Relaxed structures: Sr4GeTeI2

In Sr4GeTeI2, one Ge atom in 4 was replaced by P, As or Sb. All runs used one cell of 32 atoms, in which the atoms and the lattice relaxed.

Sr4GeTeI2 (P2/m), relaxed in HSE06:
{"group": "P2/m", "cell": {"a": 8.317, "b": 4.749, "c": 8.399, "beta": 109.27}, "sites": [["Ge", "1a", 0, 0, 0], ["I", "1f", 0, 0.5, 0.5], ["I", "1g", 0.5, 0, 0.5], ["Sr", "2m", 0.2387, 0, 0.7942], ["Sr", "2n", 0.2151, 0.5, 0.2028], ["Te", "1e", 0.5, 0.5, 0]]}

P substituting for Ge in Sr4GeTeI2 (P2/m), 1 in 4, relaxed in r2SCAN:
{"group": "C2/m", "cell": {"a": 16.51, "b": 18.803, "c": 9.596, "beta": 125.2}, "sites": [["Ge", "2b", 0, 0.5, 0], ["Ge", "4g", 0, 0.2486, 0], ["I", "2c", 0, 0, 0.5], ["I", "2d", 0, 0.5, 0.5], ["I", "4h", 0, 0.2485, 0.5], ["I", "8j", 0.2481, 0.1236, 0.4963], ["P", "2a", 0, 0, 0], ["Sr", "4i", 0.2225, 0, 0.2086], ["Sr", "4i", 0.2239, 0.5, 0.2095], ["Sr", "8j", 0.0056, 0.1251, 0.7959], ["Sr", "8j", 0.0059, 0.3752, 0.7948], ["Sr", "8j", 0.2255, 0.2508, 0.2111], ["Te", "8j", 0.2484, 0.1241, 0.0006]]}

P substituting for Ge in Sr4GeTeI2 (P2/m), 1 in 4, relaxed in PBEsol:
{"group": "C2/m", "cell": {"a": 16.265, "b": 18.521, "c": 9.436, "beta": 125.37}, "sites": [["Ge", "2b", 0, 0.5, 0], ["Ge", "4g", 0, 0.2486, 0], ["I", "2c", 0, 0, 0.5], ["I", "2d", 0, 0.5, 0.5], ["I", "4h", 0, 0.2484, 0.5], ["I", "8j", 0.2484, 0.1237, 0.4966], ["P", "2a", 0, 0, 0], ["Sr", "4i", 0.2238, 0, 0.2112], ["Sr", "4i", 0.2259, 0.5, 0.2126], ["Sr", "8j", 0.0051, 0.1246, 0.7937], ["Sr", "8j", 0.0055, 0.3751, 0.7919], ["Sr", "8j", 0.2274, 0.2508, 0.2143], ["Te", "8j", 0.2486, 0.1242, 0.0008]]}

P substituting for Ge in Sr4GeTeI2 (P2/m), 1 in 4, relaxed in r2SCAN+rVV10:
{"group": "C2/m", "cell": {"a": 16.398, "b": 18.69, "c": 9.51, "beta": 125.38}, "sites": [["Ge", "2b", 0, 0.5, 0], ["Ge", "4g", 0, 0.2486, 0], ["I", "2c", 0, 0, 0.5], ["I", "2d", 0, 0.5, 0.5], ["I", "4h", 0, 0.2487, 0.5], ["I", "8j", 0.2484, 0.1237, 0.4966], ["P", "2a", 0, 0, 0], ["Sr", "4i", 0.224, 0, 0.2111], ["Sr", "4i", 0.2253, 0.5, 0.2118], ["Sr", "8j", 0.0052, 0.125, 0.7941], ["Sr", "8j", 0.0055, 0.3751, 0.7928], ["Sr", "8j", 0.2269, 0.2508, 0.2136], ["Te", "8j", 0.2486, 0.1242, 0.0007]]}

P substituting for Ge in Sr4GeTeI2 (P2/m), 1 in 4, relaxed in HSE06:
{"group": "C2/m", "cell": {"a": 16.521, "b": 18.802, "c": 9.63, "beta": 125.06}, "sites": [["Ge", "2b", 0, 0.5, 0], ["Ge", "4g", 0, 0.2487, 0], ["I", "2c", 0, 0, 0.5], ["I", "2d", 0, 0.5, 0.5], ["I", "4h", 0, 0.2484, 0.5], ["I", "8j", 0.2477, 0.1233, 0.4955], ["P", "2a", 0, 0, 0], ["Sr", "4i", 0.2214, 0, 0.2068], ["Sr", "4i", 0.2233, 0.5, 0.208], ["Sr", "8j", 0.006, 0.1249, 0.7976], ["Sr", "8j", 0.0065, 0.3752, 0.7962], ["Sr", "8j", 0.2249, 0.2508, 0.2094], ["Te", "8j", 0.2482, 0.124, 0.0006]]}

As substituting for Ge in Sr4GeTeI2 (P2/m), 1 in 4, relaxed in r2SCAN:
{"group": "C2/m", "cell": {"a": 16.531, "b": 18.862, "c": 9.599, "beta": 125.22}, "sites": [["As", "2a", 0, 0, 0], ["Ge", "2b", 0, 0.5, 0], ["Ge", "4g", 0, 0.2491, 0], ["I", "2c", 0, 0, 0.5], ["I", "2d", 0, 0.5, 0.5], ["I", "4h", 0, 0.2491, 0.5], ["I", "8j", 0.2483, 0.1237, 0.4965], ["Sr", "4i", 0.224, 0.5, 0.2095], ["Sr", "4i", 0.2265, 0, 0.2119], ["Sr", "8j", 0.0058, 0.3753, 0.7953], ["Sr", "8j", 0.0058, 0.127, 0.794], ["Sr", "8j", 0.2252, 0.2508, 0.2109], ["Te", "8j", 0.2488, 0.1244, 0.0007]]}

As substituting for Ge in Sr4GeTeI2 (P2/m), 1 in 4, relaxed in PBEsol:
{"group": "C2/m", "cell": {"a": 16.286, "b": 18.586, "c": 9.435, "beta": 125.39}, "sites": [["As", "2a", 0, 0, 0], ["Ge", "2b", 0, 0.5, 0], ["Ge", "4g", 0, 0.2492, 0], ["I", "2c", 0, 0, 0.5], ["I", "2d", 0, 0.5, 0.5], ["I", "4h", 0, 0.2493, 0.5], ["I", "8j", 0.2485, 0.1238, 0.4967], ["Sr", "4i", 0.226, 0.5, 0.2126], ["Sr", "4i", 0.2279, 0, 0.2146], ["Sr", "8j", 0.0053, 0.3753, 0.7924], ["Sr", "8j", 0.0054, 0.1266, 0.7915], ["Sr", "8j", 0.2271, 0.2508, 0.2141], ["Te", "8j", 0.2489, 0.1245, 0.0008]]}

As substituting for Ge in Sr4GeTeI2 (P2/m), 1 in 4, relaxed in r2SCAN+rVV10:
{"group": "C2/m", "cell": {"a": 16.417, "b": 18.751, "c": 9.509, "beta": 125.39}, "sites": [["As", "2a", 0, 0, 0], ["Ge", "2b", 0, 0.5, 0], ["Ge", "4g", 0, 0.2491, 0], ["I", "2c", 0, 0, 0.5], ["I", "2d", 0, 0.5, 0.5], ["I", "4h", 0, 0.2495, 0.5], ["I", "8j", 0.2484, 0.1238, 0.0001], ["Sr", "4i", 0.2254, 0.5, 0.2389], ["Sr", "4i", 0.2278, 0, 0.2413], ["Sr", "8j", 0.0054, 0.3753, 0.2175], ["Sr", "8j", 0.0054, 0.1269, 0.2188], ["Sr", "8j", 0.2266, 0.2508, 0.2397], ["Te", "8j", 0.2489, 0.1244, 0.497]]}

As substituting for Ge in Sr4GeTeI2 (P2/m), 1 in 4, relaxed in HSE06:
{"group": "C2/m", "cell": {"a": 16.543, "b": 18.869, "c": 9.632, "beta": 125.09}, "sites": [["As", "2a", 0, 0, 0], ["Ge", "2b", 0, 0.5, 0], ["Ge", "4g", 0, 0.2492, 0], ["I", "2c", 0, 0, 0.5], ["I", "2d", 0, 0.5, 0.5], ["I", "4h", 0, 0.2489, 0.5], ["I", "8j", 0.2479, 0.1235, 0.4958], ["Sr", "4i", 0.2235, 0.5, 0.2081], ["Sr", "4i", 0.2257, 0, 0.2104], ["Sr", "8j", 0.0063, 0.1269, 0.7955], ["Sr", "8j", 0.0063, 0.3754, 0.7968], ["Sr", "8j", 0.2246, 0.2508, 0.2092], ["Te", "8j", 0.2487, 0.1243, 0.0007]]}

Sb substituting for Ge in Sr4GeTeI2 (P2/m), 1 in 4, relaxed in r2SCAN:
{"group": "C2/m", "cell": {"a": 16.596, "b": 19.025, "c": 9.608, "beta": 125.27}, "sites": [["Ge", "2b", 0, 0.5, 0], ["Ge", "4g", 0, 0.2504, 0], ["I", "2c", 0, 0, 0.5], ["I", "2d", 0, 0.5, 0.5], ["I", "4h", 0, 0.2516, 0.5], ["I", "8j", 0.2488, 0.1243, 0.4972], ["Sb", "2a", 0, 0, 0], ["Sr", "4i", 0.2243, 0.5, 0.2098], ["Sr", "4i", 0.2366, 0, 0.2198], ["Sr", "8j", 0.0054, 0.3758, 0.7967], ["Sr", "8j", 0.0065, 0.132, 0.7886], ["Sr", "8j", 0.2242, 0.2506, 0.2101], ["Te", "8j", 0.2498, 0.125, 0.0007]]}

Sb substituting for Ge in Sr4GeTeI2 (P2/m), 1 in 4, relaxed in PBEsol:
{"group": "C2/m", "cell": {"a": 16.303, "b": 18.748, "c": 9.437, "beta": 125.2}, "sites": [["Ge", "2b", 0, 0.5, 0], ["Ge", "4g", 0, 0.2504, 0], ["I", "2c", 0, 0, 0.5], ["I", "2d", 0, 0.5, 0.5], ["I", "4h", 0, 0.2523, 0.5], ["I", "8j", 0.2487, 0.1242, 0.0003], ["Sb", "2a", 0, 0, 0], ["Sr", "4i", 0.2262, 0.5, 0.2396], ["Sr", "4i", 0.2378, 0, 0.2532], ["Sr", "8j", 0.005, 0.3758, 0.2162], ["Sr", "8j", 0.006, 0.1317, 0.2263], ["Sr", "8j", 0.2261, 0.2506, 0.2388], ["Te", "8j", 0.2498, 0.1251, 0.4989]]}

Sb substituting for Ge in Sr4GeTeI2 (P2/m), 1 in 4, relaxed in r2SCAN+rVV10:
{"group": "C2/m", "cell": {"a": 16.437, "b": 18.912, "c": 9.512, "beta": 125.18}, "sites": [["Ge", "2b", 0, 0.5, 0], ["Ge", "4g", 0, 0.2504, 0], ["I", "2c", 0, 0, 0.5], ["I", "2d", 0, 0.5, 0.5], ["I", "4h", 0, 0.2524, 0.5], ["I", "8j", 0.2487, 0.1242, 0.0002], ["Sb", "2a", 0, 0, 0], ["Sr", "4i", 0.2256, 0.5, 0.2389], ["Sr", "4i", 0.2376, 0, 0.2532], ["Sr", "8j", 0.0051, 0.3758, 0.2156], ["Sr", "8j", 0.0061, 0.1319, 0.2257], ["Sr", "8j", 0.2255, 0.2505, 0.2383], ["Te", "8j", 0.2497, 0.1251, 0.499]]}

Sb substituting for Ge in Sr4GeTeI2 (P2/m), 1 in 4, relaxed in HSE06:
{"group": "C2/m", "cell": {"a": 16.603, "b": 19.036, "c": 9.639, "beta": 125.13}, "sites": [["Ge", "2b", 0, 0.5, 0], ["Ge", "4g", 0, 0.2504, 0], ["I", "2c", 0, 0, 0.5], ["I", "2d", 0, 0.5, 0.5], ["I", "4h", 0, 0.251, 0.5], ["I", "8j", 0.2486, 0.1241, 0.4965], ["Sb", "2a", 0, 0, 0], ["Sr", "4i", 0.2238, 0.5, 0.2083], ["Sr", "4i", 0.2359, 0, 0.2182], ["Sr", "8j", 0.0059, 0.3757, 0.7982], ["Sr", "8j", 0.0069, 0.1319, 0.79], ["Sr", "8j", 0.2237, 0.2506, 0.2085], ["Te", "8j", 0.2497, 0.125, 0.0008]]}
